Relaxed structures: Hg2SSe

Films of Hg2SSe with (110) faces were cut to different thicknesses. Each has the bulk's composition, and bare surfaces. The in-plane lattice was held at the bulk's, and all atoms relaxed.

Hg2SSe (I-42d), relaxed in r2SCAN+rVV10:
{"group": "I-42d", "cell": {"a": 6.022, "c": 12.019}, "sites": [["Hg", "8d", 0.2352, 0.75, 0.625], ["S", "4b", 0, 0, 0.5], ["Se", "4a", 0, 0, 0]]}

The (110) surface of Hg2SSe (I-42d), 6.4 Å film, relaxed in r2SCAN:
12
Lattice="7.4102 0.0002 0 -2.4587 6.9904 0 0 0 17.3745" pbc="T T F"
Se 6.161 3.461 6.304
S 1.31 6.989 6.477
Hg 0.992 4.573 6.939
Hg 6.006 0.968 7.028
Hg 2.685 0.7 8.693
Se 2.601 3.406 8.687
Hg 5.182 4.225 8.682
S -2.284 6.867 8.687
Hg 6.031 1.004 10.346
Hg 0.967 4.537 10.435
S -1.206 3.435 10.898
Se 3.731 0.031 11.07

The (110) surface of Hg2SSe (I-42d), 6.4 Å film, relaxed in PBEsol:
12
Lattice="7.3472 0.0001 0 -2.4378 6.9309 0 0 0 17.3745" pbc="T T F"
Se 6.109 3.435 6.327
S 1.293 6.926 6.486
Hg 0.993 4.53 6.967
Hg 5.942 0.961 7.051
Hg 2.651 0.683 8.686
Se 2.595 3.366 8.687
Hg 5.144 4.203 8.688
S -2.266 6.809 8.687
Hg 5.975 1.007 10.324
Hg 0.965 4.491 10.407
S -1.195 3.413 10.889
Se 3.696 0.029 11.048

The (110) surface of Hg2SSe (I-42d), 6.4 Å film, relaxed in r2SCAN+rVV10:
12
Lattice="7.3654 0.0011 0 -2.443 6.9485 0 0 0 17.3745" pbc="T T F"
Se 6.11 3.448 6.3
S 3.737 0.011 6.466
Hg 5.975 0.961 7.042
Hg 0.985 4.548 6.951
Hg 2.69 0.686 8.691
Se 2.586 3.386 8.687
Hg 5.168 4.185 8.683
S -2.263 6.821 8.687
Hg 5.998 0.994 10.333
Hg 0.959 4.511 10.423
S 6.153 3.42 10.908
Se 3.697 0.042 11.074

The (110) surface of Hg2SSe (I-42d), 8.5 Å film, relaxed in r2SCAN:
16
Lattice="7.4102 0.0002 0 -2.4587 6.9904 0 0 0 19.4979" pbc="T T F"
Se -1.127 3.411 6.288
S 1.396 6.9 6.377
Hg 5.955 0.988 7.236
Hg 1.054 4.548 7.187
Hg 2.389 0.852 8.143
Hg 4.937 4.452 8.247
S -2.331 6.923 8.847
Se 2.599 3.385 8.908
Se 1.37 6.88 10.59
S -1.102 3.428 10.651
Hg 6.166 0.956 11.251
Hg 1.16 4.347 11.355
Hg 2.283 1.053 12.311
Hg 4.726 4.483 12.262
S 2.626 3.405 13.121
Se -2.356 6.906 13.21

The (110) surface of Hg2SSe (I-42d), 8.5 Å film, relaxed in PBEsol:
16
Lattice="7.3472 0.0001 0 -2.4378 6.9309 0 0 0 19.4979" pbc="T T F"
Se -1.141 3.395 6.328
S 1.365 6.855 6.401
Hg 5.898 0.977 7.233
Hg 1.035 4.519 7.183
Hg 2.404 0.827 8.233
Hg 4.943 4.377 8.366
S -2.322 6.869 8.848
Se 2.562 3.371 8.913
S -1.103 3.403 10.65
Se 1.343 6.836 10.585
Hg 6.162 0.911 11.132
Hg 1.185 4.293 11.265
Hg 2.254 1.054 12.315
Hg 4.679 4.442 12.264
S 2.584 3.39 13.096
Se -2.36 6.86 13.17

The (110) surface of Hg2SSe (I-42d), 8.5 Å film, relaxed in r2SCAN+rVV10:
16
Lattice="7.3654 0.0011 0 -2.443 6.9485 0 0 0 19.4979" pbc="T T F"
Se -1.123 3.398 6.303
S 1.387 6.856 6.378
Hg 1.049 4.521 7.23
Hg 5.911 0.989 7.266
Hg 2.376 0.845 8.145
Hg 4.918 4.419 8.279
Se 2.586 3.359 8.944
S -2.318 6.887 8.875
S -1.097 3.412 10.623
Se 1.364 6.833 10.554
Hg 6.139 0.944 11.219
Hg 1.154 4.319 11.353
Hg 4.69 4.463 12.232
Hg 2.271 1.047 12.268
S 2.609 3.381 13.12
Se -2.344 6.872 13.195

The (110) surface of Hg2SSe (I-42d), 10.6 Å film, relaxed in r2SCAN:
20
Lattice="7.4102 0.0002 0 -2.4587 6.9904 0 0 0 21.6212" pbc="T T F"
Se 6.161 3.481 6.32
S 1.292 6.971 6.39
Hg 0.988 4.586 7.03
Hg 5.913 1.005 7.088
Hg 2.513 0.761 8.448
Hg 5.125 4.316 8.604
Se 2.582 3.421 8.732
S -2.368 6.915 8.696
Hg 6.217 0.878 10.749
Se 3.706 0 10.811
S -1.179 3.46 10.811
Hg 1.252 4.33 10.872
S 2.577 3.435 12.925
Se -2.354 6.915 12.89
Hg 5.057 4.219 13.018
Hg 2.592 0.872 13.173
Hg 1.031 4.574 14.533
Hg 5.888 1.042 14.591
S 1.28 6.955 15.232
Se -1.223 3.519 15.301

The (110) surface of Hg2SSe (I-42d), 10.6 Å film, relaxed in PBEsol:
20
Lattice="7.3472 0.0001 0 -2.4378 6.9309 0 0 0 21.6212" pbc="T T F"
Se 6.101 3.449 6.357
S 1.281 6.914 6.425
Hg 5.865 0.991 7.129
Hg 0.972 4.551 7.062
Hg 2.5 0.752 8.48
Hg 5.073 4.284 8.628
Se 2.558 3.391 8.749
S -2.34 6.855 8.719
Hg 6.173 0.878 10.745
S -1.174 3.433 10.811
Se 1.243 6.926 10.811
Hg 1.237 4.282 10.876
S 2.559 3.399 12.903
Se -2.334 6.858 12.872
Hg 5.006 4.189 12.993
Hg 2.575 0.857 13.141
Hg 1.028 4.535 14.493
Hg 5.831 1.038 14.56
S 1.266 6.894 15.197
Se -1.212 3.496 15.264

The (110) surface of Hg2SSe (I-42d), 10.6 Å film, relaxed in r2SCAN+rVV10:
20
Lattice="7.3654 0.0011 0 -2.443 6.9485 0 0 0 21.6212" pbc="T T F"
Se 6.124 3.48 6.325
S 1.273 6.925 6.388
Hg 5.863 1.015 7.097
Hg 1 4.55 7.078
Hg 2.496 0.748 8.447
Hg 5.112 4.288 8.615
S -2.36 6.875 8.694
Se 2.579 3.394 8.769
Hg 6.172 0.867 10.729
Se 3.67 0.01 10.811
S -1.17 3.438 10.811
Hg 1.248 4.313 10.892
S 2.558 3.421 12.927
Se -2.328 6.864 12.853
Hg 5.035 4.179 13.006
Hg 2.584 0.872 13.174
Hg 5.867 1.023 14.543
Hg 1.007 4.555 14.524
S 1.273 6.925 15.233
Se 6.133 3.492 15.296

The (110) surface of Hg2SSe (I-42d), 12.7 Å film, relaxed in r2SCAN:
24
Lattice="7.4102 0.0002 0 -2.4587 6.9904 0 0 0 23.7446" pbc="T T F"
Se -1.151 3.438 6.282
S 1.358 6.916 6.393
Hg 5.93 1.01 7.196
Hg 1.036 4.557 7.182
Hg 2.404 0.85 8.222
Hg 4.957 4.435 8.303
S -2.361 6.937 8.815
Se 2.583 3.406 8.91
S -1.138 3.447 10.62
Se 1.325 6.917 10.63
Hg 6.204 0.936 11.093
Hg 1.161 4.338 11.259
Hg 4.866 4.338 12.485
Hg 2.499 0.936 12.651
S 2.567 3.447 13.124
Se -2.38 6.917 13.115
Se -1.122 3.406 14.834
S 1.344 6.937 14.929
Hg 1.252 4.435 15.441
Hg 6.109 0.85 15.522
Hg 2.225 1.009 16.548
Hg 4.741 4.557 16.563
S -2.347 6.916 17.352
Se 2.554 3.438 17.463

The (110) surface of Hg2SSe (I-42d), 12.7 Å film, relaxed in PBEsol:
24
Lattice="7.3472 0.0001 0 -2.4378 6.9309 0 0 0 23.7446" pbc="T T F"
Se -1.181 3.428 6.331
S 1.318 6.881 6.43
Hg 5.87 1.001 7.193
Hg 1.007 4.533 7.166
Hg 2.427 0.815 8.347
Hg 4.982 4.35 8.46
S -2.349 6.878 8.806
Se 2.547 3.393 8.891
S -1.159 3.43 10.673
Se 1.285 6.889 10.679
Hg 6.184 0.899 10.963
Hg 1.185 4.287 11.133
Hg 4.859 4.287 12.611
Hg 2.51 0.899 12.781
S 2.515 3.43 13.071
Se -2.389 6.889 13.066
Se -1.126 3.393 14.853
S 1.324 6.878 14.938
Hg 1.309 4.35 15.285
Hg 6.1 0.815 15.398
Hg 2.196 1.001 16.551
Hg 4.681 4.533 16.579
S -2.355 6.881 17.315
Se 2.493 3.428 17.413

The (110) surface of Hg2SSe (I-42d), 12.7 Å film, relaxed in r2SCAN+rVV10:
24
Lattice="7.3654 0.0011 0 -2.443 6.9485 0 0 0 23.7446" pbc="T T F"
Se -1.134 3.42 6.31
S 1.353 6.87 6.42
Hg 5.89 1.011 7.256
Hg 1.036 4.528 7.259
Hg 2.383 0.85 8.233
Hg 4.92 4.418 8.311
S -2.344 6.897 8.868
Se 2.578 3.379 8.977
S -1.123 3.421 10.602
Se 1.322 6.865 10.617
Hg 6.159 0.935 11.13
Hg 1.139 4.315 11.309
Hg 4.822 4.315 12.435
Hg 2.476 0.934 12.615
S 2.56 3.422 13.143
Se -2.36 6.865 13.128
Se -1.105 3.378 14.767
S 1.339 6.897 14.876
Hg 1.237 4.417 15.434
Hg 6.066 0.851 15.511
Hg 2.207 1.01 16.488
Hg 4.719 4.528 16.486
S -2.329 6.869 17.325
Se 2.548 3.42 17.434
